Relaxed structures: HfZrGe2O8

In HfZrGe2O8, every Zr atom was replaced by Ti or Sn. Each began in the structure of HfZrGe2O8, and the atoms and the lattice relaxed within its symmetry.

HfTiGe2O8 (I-4), relaxed in PBEsol (VASP):
{"group": "I-4", "cell": {"a": 4.773, "c": 10.327}, "sites": [["Ge", "2a", 0, 0, 0], ["Ge", "2c", 0, 0.5, 0.25], ["Hf", "2b", 0, 0, 0.5], ["O", "8g", 0.1789, 0.2683, 0.9147], ["O", "8g", 0.1872, 0.7752, 0.3302], ["Ti", "2d", 0, 0.5, 0.75]]}

HfTiGe2O8 (I-4), held on the lattice of HfZrGe2O8, relaxed in PBEsol (VASP):
{"group": "I-4", "cell": {"a": 4.856, "c": 10.486}, "sites": [["Ge", "2a", 0, 0, 0], ["Ge", "2c", 0, 0.5, 0.25], ["Hf", "2b", 0, 0, 0.5], ["O", "8g", 0.1792, 0.2688, 0.9172], ["O", "8g", 0.1865, 0.7764, 0.3284], ["Ti", "2d", 0, 0.5, 0.75]]}
